Relaxed structures: CdZnSe2

One point defect at a time was put into strained CdZnSe2: Cd-on-Zn antisite; Se vacancy (next to 1 Cd and 3 Zn); Se vacancy (next to 3 Cd and 1 Zn). The perfect cell has 28 atoms. Its lattice was held, and the atoms relaxed.

CdZnSe2 (R3m), under +2% of biaxial strain in the (0001) plane ({111} on the underlying cubic axes), relaxed in PBEsol (VASP):
{"group": "R3m", "cell": {"a": 4.214, "c": 20.156}, "sites": [["Cd", "3a", 0, 0, 0.9994], ["Se", "3a", 0, 0, 0.3804], ["Se", "3a", 0, 0, 0.8688], ["Zn", "3a", 0, 0, 0.5013]]}

A neutral Cd-on-Zn antisite in CdZnSe2 (R3m), under +2% of biaxial strain in the (0001) plane ({111} on the underlying cubic axes), 28-atom cell, relaxed in PBEsol (VASP):
{"group": "R3", "cell": {"a": 11.15, "c": 20.156}, "sites": [["Cd", "3a", 0, 0, 0.0744], ["Cd", "3a", 0, 0, 0.5709], ["Cd", "9b", 0.0485, 0.241, 0.239], ["Cd", "9b", 0.1403, 0.7144, 0.5696], ["Se", "3a", 0, 0, 0.4404], ["Se", "3a", 0, 0, 0.9448], ["Se", "9b", 0.0495, 0.2377, 0.6193], ["Se", "9b", 0.0508, 0.2528, 0.109], ["Se", "9b", 0.14, 0.7117, 0.4394], ["Se", "9b", 0.1436, 0.7143, 0.9514], ["Zn", "9b", 0.0436, 0.2339, 0.74], ["Zn", "9b", 0.1441, 0.712, 0.0721]]}

A neutral Se vacancy (next to 1 Cd and 3 Zn) in CdZnSe2 (R3m), under +2% of biaxial strain in the (0001) plane ({111} on the underlying cubic axes), 28-atom cell, relaxed in PBEsol (VASP):
{"group": "R3", "cell": {"a": 11.15, "c": 20.156}, "sites": [["Cd", "3a", 0, 0, 0.9332], ["Cd", "9b", 0.0485, 0.2501, 0.6735], ["Cd", "9b", 0.1438, 0.7221, 0.0064], ["Se", "3a", 0, 0, 0.3835], ["Se", "9b", 0.0394, 0.2335, 0.5404], ["Se", "9b", 0.0439, 0.2108, 0.0429], ["Se", "9b", 0.1445, 0.7083, 0.8738], ["Se", "9b", 0.1453, 0.7139, 0.3849], ["Zn", "3a", 0, 0, 0.5044], ["Zn", "9b", 0.0424, 0.2331, 0.1627], ["Zn", "9b", 0.1113, 0.7234, 0.5021]]}

A neutral Se vacancy (next to 3 Cd and 1 Zn) in CdZnSe2 (R3m), under +2% of biaxial strain in the (0001) plane ({111} on the underlying cubic axes), 28-atom cell, relaxed in PBEsol (VASP):
{"group": "R3", "cell": {"a": 11.15, "c": 20.156}, "sites": [["Cd", "3a", 0, 0, 0.2839], ["Cd", "9b", 0.0588, 0.2445, 0.9559], ["Cd", "9b", 0.1733, 0.1396, 0.6211], ["Se", "3a", 0, 0, 0.1515], ["Se", "9b", 0.0474, 0.2381, 0.822], ["Se", "9b", 0.0667, 0.2533, 0.3282], ["Se", "9b", 0.137, 0.7278, 0.6631], ["Se", "9b", 0.1484, 0.7171, 0.1553], ["Zn", "3a", 0, 0, 0.8115], ["Zn", "9b", 0.0509, 0.2347, 0.449], ["Zn", "9b", 0.1381, 0.7112, 0.7845]]}
